Crystal record: Hg2ClI (I4mm)

The starting structure is that of HgI (I4/mmm), with half of the I replaced by Cl in one ordered arrangement.

r2SCAN+D3(BJ): meta-GGA DFT (VASP), gave the structure
G0W0@PBE: many-body GW (VASP), at the r2SCAN+D3(BJ) geometry
rev-vdW-DF2: plane-wave DFT (VASP), relaxed for itself

Computing times, on virtual CPUs of a shared AMD EPYC server
Method | k-points | One run
r2SCAN+D3(BJ) (VASP) | 6×6×6 | not given
r2SCAN+D3(BJ) (GPAW) | 6×6×6 | 2.8 min on 4 CPUs
rev-vdW-DF2 (VASP) | 6×6×6 | not given
GLLB-SC (GPAW) | 6×6×6 | 72 s on 2 CPUs
HSE06@PBE (GPAW) | 4×4×4 | 3.2 min on 2 CPUs
G0W0@PBE (VASP) | 3×3×3 | not given
One run is the wall time to compute the 4-atom cell from scratch, at fixed geometry with those k-points, plus any analysis of its bands, orbitals and charges, which differs between methods.

The G0W0@PBE k-mesh misses a band edge, which was reached by a step of 0.19 eV along the r2SCAN+D3(BJ) bands. Spin-orbit coupling is left out of the properties listed below, though the crystal holds Hg and I. The formation energy's elemental references include the I2 molecule.

Property | r2SCAN+D3(BJ) | G0W0@PBE | rev-vdW-DF2
Band gap (eV) | 2.03 | 2.82 | 1.45
Formation energy (eV/atom) | −0.580 | n/a | −0.523
Volume per atom (Å³) | 32.00 | n/a | 31.96
Bulk modulus (GPa) | n/a | n/a | 20
Harmonic-mean electron mass (m_e) | 0.338 | n/a | 0.309
Harmonic-mean hole mass (m_e) | 0.83 | n/a | 0.73

In r2SCAN+D3(BJ) the gap is indirect; the valence edge is mainly I p and Hg s. Local-orbital LDA in the program CP2K disagrees on the volume per atom, giving 29.10 Å³.

At 0 K, r2SCAN+D3(BJ) finds no imaginary vibration at the zone centre, though the machine-learned potential SevenNet-0+D3(BJ) finds almost no stiffness against one strain.

The crystal is tetragonal (I4mm). Its primitive cell in POSCAR format:
Hg2ClI
1.0
3.361 0 3.361
3.361 0 -3.361
0 5.6649 3.361
Cl I Hg
1 1 2
Direct
0.3386 0.6614 0.3227
0.6503 0.3497 0.6994
0.8909 0.1091 0.2183
0.1202 0.8798 0.7596